Relaxed structures: Nb2GaC

A uniaxial stress strained Nb2GaC along [0001]. Positive strain is tensile. The atoms and the rest of the lattice relaxed, so that the only stress is the imposed one.

Nb2GaC (P63/mmc), relaxed in r2SCAN+SOC (our DFT code):
{"group": "P6_3/mmc", "cell": {"a": 3.138, "c": 13.55}, "sites": [["C", "2a", 0, 0, 0], ["Ga", "2c", "1/3", "2/3", 0.25], ["Nb", "4f", "1/3", "2/3", 0.5902]]}

Nb2GaC (P63/mmc), relaxed in HISS+SOC (our DFT code):
{"group": "P6_3/mmc", "cell": {"a": 3.109, "c": 13.532}, "sites": [["C", "2a", 0, 0, 0], ["Ga", "2c", "1/3", "2/3", 0.25], ["Nb", "4f", "1/3", "2/3", 0.5892]]}

Nb2GaC (P63/mmc), -1% uniaxial strain along [0001], relaxed in r2SCAN (our DFT code):
{"group": "P6_3/mmc", "cell": {"a": 3.149, "c": 13.417}, "sites": [["C", "2a", 0, 0, 0], ["Ga", "2c", "1/3", "2/3", 0.25], ["Nb", "4f", "1/3", "2/3", 0.5904]]}

Nb2GaC (P63/mmc), -1% uniaxial strain along [0001], relaxed in PBEsol (our DFT code):
{"group": "P6_3/mmc", "cell": {"a": 3.128, "c": 13.333}, "sites": [["C", "2a", 0, 0, 0], ["Ga", "2c", "1/3", "2/3", 0.25], ["Nb", "4f", "1/3", "2/3", 0.5902]]}

Nb2GaC (P63/mmc), -1% uniaxial strain along [0001], relaxed in BEEF-vdW (VASP):
{"group": "P6_3/mmc", "cell": {"a": 3.156, "c": 13.511}, "sites": [["C", "2a", 0, 0, 0], ["Ga", "2c", "1/3", "2/3", 0.25], ["Nb", "4f", "1/3", "2/3", 0.5896]]}

Nb2GaC (P63/mmc), -1% uniaxial strain along [0001], relaxed in r2SCAN+SOC (our DFT code):
{"group": "P6_3/mmc", "cell": {"a": 3.149, "c": 13.414}, "sites": [["C", "2a", 0, 0, 0], ["Ga", "2c", "1/3", "2/3", 0.25], ["Nb", "4f", "1/3", "2/3", 0.5904]]}

Nb2GaC (P63/mmc), -1% uniaxial strain along [0001], relaxed in HSE06 (our DFT code):
{"group": "P6_3/mmc", "cell": {"a": 3.129, "c": 13.45}, "sites": [["C", "2a", 0, 0, 0], ["Ga", "2c", "1/3", "2/3", 0.25], ["Nb", "4f", "1/3", "2/3", 0.5893]]}

Nb2GaC (P63/mmc), -1% uniaxial strain along [0001], relaxed in HISS+SOC (our DFT code):
{"group": "P6_3/mmc", "cell": {"a": 3.12, "c": 13.397}, "sites": [["C", "2a", 0, 0, 0], ["Ga", "2c", "1/3", "2/3", 0.25], ["Nb", "4f", "1/3", "2/3", 0.5894]]}

Nb2GaC (P63/mmc), -0.5% uniaxial strain along [0001], relaxed in r2SCAN (our DFT code):
{"group": "P6_3/mmc", "cell": {"a": 3.143, "c": 13.485}, "sites": [["C", "2a", 0, 0, 0], ["Ga", "2c", "1/3", "2/3", 0.25], ["Nb", "4f", "1/3", "2/3", 0.5903]]}

Nb2GaC (P63/mmc), -0.5% uniaxial strain along [0001], relaxed in PBEsol (our DFT code):
{"group": "P6_3/mmc", "cell": {"a": 3.123, "c": 13.401}, "sites": [["C", "2a", 0, 0, 0], ["Ga", "2c", "1/3", "2/3", 0.25], ["Nb", "4f", "1/3", "2/3", 0.59]]}

Nb2GaC (P63/mmc), -0.5% uniaxial strain along [0001], relaxed in BEEF-vdW (VASP):
{"group": "P6_3/mmc", "cell": {"a": 3.151, "c": 13.579}, "sites": [["C", "2a", 0, 0, 0], ["Ga", "2c", "1/3", "2/3", 0.25], ["Nb", "4f", "1/3", "2/3", 0.5895]]}

Nb2GaC (P63/mmc), -0.5% uniaxial strain along [0001], relaxed in r2SCAN+SOC (our DFT code):
{"group": "P6_3/mmc", "cell": {"a": 3.143, "c": 13.482}, "sites": [["C", "2a", 0, 0, 0], ["Ga", "2c", "1/3", "2/3", 0.25], ["Nb", "4f", "1/3", "2/3", 0.5903]]}

Nb2GaC (P63/mmc), -0.5% uniaxial strain along [0001], relaxed in HSE06 (our DFT code):
{"group": "P6_3/mmc", "cell": {"a": 3.123, "c": 13.518}, "sites": [["C", "2a", 0, 0, 0], ["Ga", "2c", "1/3", "2/3", 0.25], ["Nb", "4f", "1/3", "2/3", 0.5892]]}

Nb2GaC (P63/mmc), -0.5% uniaxial strain along [0001], relaxed in HISS+SOC (our DFT code):
{"group": "P6_3/mmc", "cell": {"a": 3.114, "c": 13.465}, "sites": [["C", "2a", 0, 0, 0], ["Ga", "2c", "1/3", "2/3", 0.25], ["Nb", "4f", "1/3", "2/3", 0.5893]]}

Nb2GaC (P63/mmc), +0.5% uniaxial strain along [0001], relaxed in r2SCAN (our DFT code):
{"group": "P6_3/mmc", "cell": {"a": 3.132, "c": 13.62}, "sites": [["C", "2a", 0, 0, 0], ["Ga", "2c", "1/3", "2/3", 0.25], ["Nb", "4f", "1/3", "2/3", 0.5901]]}

Nb2GaC (P63/mmc), +0.5% uniaxial strain along [0001], relaxed in PBEsol (our DFT code):
{"group": "P6_3/mmc", "cell": {"a": 3.113, "c": 13.535}, "sites": [["C", "2a", 0, 0, 0], ["Ga", "2c", "1/3", "2/3", 0.25], ["Nb", "4f", "1/3", "2/3", 0.5898]]}

Nb2GaC (P63/mmc), +0.5% uniaxial strain along [0001], relaxed in BEEF-vdW (VASP):
{"group": "P6_3/mmc", "cell": {"a": 3.141, "c": 13.716}, "sites": [["C", "2a", 0, 0, 0], ["Ga", "2c", "1/3", "2/3", 0.25], ["Nb", "4f", "1/3", "2/3", 0.5893]]}

Nb2GaC (P63/mmc), +0.5% uniaxial strain along [0001], relaxed in r2SCAN+SOC (our DFT code):
{"group": "P6_3/mmc", "cell": {"a": 3.133, "c": 13.617}, "sites": [["C", "2a", 0, 0, 0], ["Ga", "2c", "1/3", "2/3", 0.25], ["Nb", "4f", "1/3", "2/3", 0.5901]]}

Nb2GaC (P63/mmc), +0.5% uniaxial strain along [0001], relaxed in HSE06 (our DFT code):
{"group": "P6_3/mmc", "cell": {"a": 3.113, "c": 13.653}, "sites": [["C", "2a", 0, 0, 0], ["Ga", "2c", "1/3", "2/3", 0.25], ["Nb", "4f", "1/3", "2/3", 0.5891]]}

Nb2GaC (P63/mmc), +0.5% uniaxial strain along [0001], relaxed in HISS+SOC (our DFT code):
{"group": "P6_3/mmc", "cell": {"a": 3.104, "c": 13.6}, "sites": [["C", "2a", 0, 0, 0], ["Ga", "2c", "1/3", "2/3", 0.25], ["Nb", "4f", "1/3", "2/3", 0.5891]]}

Nb2GaC (P63/mmc), +1% uniaxial strain along [0001], relaxed in r2SCAN (our DFT code):
{"group": "P6_3/mmc", "cell": {"a": 3.127, "c": 13.688}, "sites": [["C", "2a", 0, 0, 0], ["Ga", "2c", "1/3", "2/3", 0.25], ["Nb", "4f", "1/3", "2/3", 0.59]]}

Nb2GaC (P63/mmc), +1% uniaxial strain along [0001], relaxed in PBEsol (our DFT code):
{"group": "P6_3/mmc", "cell": {"a": 3.108, "c": 13.603}, "sites": [["C", "2a", 0, 0, 0], ["Ga", "2c", "1/3", "2/3", 0.25], ["Nb", "4f", "1/3", "2/3", 0.5897]]}

Nb2GaC (P63/mmc), +1% uniaxial strain along [0001], relaxed in BEEF-vdW (VASP):
{"group": "P6_3/mmc", "cell": {"a": 3.136, "c": 13.784}, "sites": [["C", "2a", 0, 0, 0], ["Ga", "2c", "1/3", "2/3", 0.25], ["Nb", "4f", "1/3", "2/3", 0.5892]]}

Nb2GaC (P63/mmc), +1% uniaxial strain along [0001], relaxed in r2SCAN+SOC (our DFT code):
{"group": "P6_3/mmc", "cell": {"a": 3.127, "c": 13.685}, "sites": [["C", "2a", 0, 0, 0], ["Ga", "2c", "1/3", "2/3", 0.25], ["Nb", "4f", "1/3", "2/3", 0.59]]}

Nb2GaC (P63/mmc), +1% uniaxial strain along [0001], relaxed in HSE06 (our DFT code):
{"group": "P6_3/mmc", "cell": {"a": 3.108, "c": 13.721}, "sites": [["C", "2a", 0, 0, 0], ["Ga", "2c", "1/3", "2/3", 0.25], ["Nb", "4f", "1/3", "2/3", 0.5889]]}

Nb2GaC (P63/mmc), +1% uniaxial strain along [0001], relaxed in HISS+SOC (our DFT code):
{"group": "P6_3/mmc", "cell": {"a": 3.099, "c": 13.668}, "sites": [["C", "2a", 0, 0, 0], ["Ga", "2c", "1/3", "2/3", 0.25], ["Nb", "4f", "1/3", "2/3", 0.589]]}

Nb2GaC (P63/mmc), +1% uniaxial strain along [0001], other dimensions held, relaxed in r2SCAN (our DFT code):
{"group": "P6_3/mmc", "cell": {"a": 3.138, "c": 13.688}, "sites": [["C", "2a", 0, 0, 0], ["Ga", "2c", "1/3", "2/3", 0.25], ["Nb", "4f", "1/3", "2/3", 0.5898]]}

Nb2GaC (P63/mmc), +1% uniaxial strain along [0001], other dimensions held, relaxed in PBEsol (our DFT code):
{"group": "P6_3/mmc", "cell": {"a": 3.118, "c": 13.603}, "sites": [["C", "2a", 0, 0, 0], ["Ga", "2c", "1/3", "2/3", 0.25], ["Nb", "4f", "1/3", "2/3", 0.5895]]}

Nb2GaC (P63/mmc), +1% uniaxial strain along [0001], other dimensions held, relaxed in BEEF-vdW (VASP):
{"group": "P6_3/mmc", "cell": {"a": 3.146, "c": 13.784}, "sites": [["C", "2a", 0, 0, 0], ["Ga", "2c", "1/3", "2/3", 0.25], ["Nb", "4f", "1/3", "2/3", 0.589]]}

Nb2GaC (P63/mmc), +1% uniaxial strain along [0001], other dimensions held, relaxed in r2SCAN+SOC (our DFT code):
{"group": "P6_3/mmc", "cell": {"a": 3.138, "c": 13.685}, "sites": [["C", "2a", 0, 0, 0], ["Ga", "2c", "1/3", "2/3", 0.25], ["Nb", "4f", "1/3", "2/3", 0.5898]]}

Nb2GaC (P63/mmc), +1% uniaxial strain along [0001], other dimensions held, relaxed in HSE06 (our DFT code):
{"group": "P6_3/mmc", "cell": {"a": 3.117, "c": 13.721}, "sites": [["C", "2a", 0, 0, 0], ["Ga", "2c", "1/3", "2/3", 0.25], ["Nb", "4f", "1/3", "2/3", 0.5888]]}

Nb2GaC (P63/mmc), +1% uniaxial strain along [0001], other dimensions held, relaxed in HISS+SOC (our DFT code):
{"group": "P6_3/mmc", "cell": {"a": 3.109, "c": 13.668}, "sites": [["C", "2a", 0, 0, 0], ["Ga", "2c", "1/3", "2/3", 0.25], ["Nb", "4f", "1/3", "2/3", 0.5888]]}
